Relaxed structures: HfTi3O8

In HfTi3O8, a fraction x of the Ti atoms was replaced by Zr. Every composition used one cell of 12 atoms with 3 of these sites, and the atoms and the lattice relaxed.

HfZrTi2O8 (P-1), relaxed in PBEsol (Quantum ESPRESSO):
{"group": "P-1", "cell": {"a": 4.738, "b": 5.603, "c": 5.619, "alpha": 66.85, "beta": 89.93, "gamma": 89.92}, "sites": [["Hf", "1h", 0.5, 0.5, 0.5], ["O", "2i", 0.1815, 0.6637, 0.6352], ["O", "2i", 0.2033, 0.1375, 0.1681], ["O", "2i", 0.2965, 0.14, 0.6667], ["O", "2i", 0.3211, 0.6624, 0.1368], ["Ti", "1b", 0, 0, 0.5], ["Ti", "1d", 0.5, 0, 0], ["Zr", "1c", 0, 0.5, 0]]}
